Relaxed structures: LaLuS3

Films of LaLuS3 with (100) faces were cut to different thicknesses. Each has the bulk's composition, and bare surfaces. Indices refer to the conventional cell of the ordered crystal (P21/m). The in-plane lattice was held at the bulk's, and all atoms relaxed.

The (100) surface of LaLuS3 (P21/m), 6.9 Å film, relaxed in PBE (VASP):
10
Lattice="4.2545 0 0 0 8.4833 0 0 0 19.5956" pbc="T T F"
S 3.191 5.828 6.684
La 1.064 7.187 7.997
Lu 3.191 3.51 8.084
S 3.191 0.809 8.358
S 1.064 4.55 8.881
S 3.191 3.294 10.715
S 1.064 7.034 11.238
Lu 1.064 4.333 11.511
La 3.191 0.656 11.599
S 1.064 2.016 12.912

The (100) surface of LaLuS3 (P21/m), 13.7 Å film, relaxed in PBE (VASP):
20
Lattice="4.2545 0 0 0 8.4833 0 0 0 26.453" pbc="T T F"
S 3.191 5.751 6.577
La 1.064 7.168 7.789
Lu 3.191 3.55 8.143
S 3.191 0.838 8.222
S 1.064 4.632 8.952
S 3.191 3.268 10.759
S 1.064 7.234 10.851
La 3.191 0.576 11.253
Lu 1.064 4.519 11.67
S 1.064 1.905 13.035
S 3.191 5.299 13.418
Lu 3.191 2.685 14.783
La 1.064 6.628 15.2
S 3.191 8.454 15.602
S 1.064 3.936 15.694
S 3.191 2.572 17.501
S 1.064 6.366 18.231
Lu 1.064 3.654 18.31
La 3.191 0.036 18.664
S 1.064 1.453 19.876

The (100) surface of LaLuS3 (P21/m), 20.6 Å film, relaxed in PBE (VASP):
30
Lattice="4.2545 0 0 0 8.4833 0 0 0 33.3104" pbc="T T F"
S 3.191 5.788 6.558
La 1.064 7.2 7.79
Lu 3.191 3.564 8.091
S 3.191 0.843 8.208
S 1.064 4.65 8.911
S 3.191 3.252 10.687
S 1.064 7.241 10.918
La 3.191 0.599 11.306
Lu 1.064 4.47 11.612
S 1.064 1.998 13.025
S 3.191 5.239 13.361
Lu 3.191 2.763 14.832
La 1.064 6.636 14.96
S 3.191 0 15.372
S 1.064 4.014 15.783
S 3.191 2.55 17.527
S 1.064 6.565 17.938
La 3.191 8.412 18.35
Lu 1.064 3.802 18.479
S 1.064 1.325 19.95
S 3.191 4.567 20.285
Lu 3.191 2.094 21.698
La 1.064 5.965 22.004
S 3.191 7.807 22.392
S 1.064 3.313 22.624
S 3.191 1.914 24.4
S 1.064 5.721 25.102
Lu 1.064 3 25.219
La 3.191 7.848 25.52
S 1.064 0.776 26.753
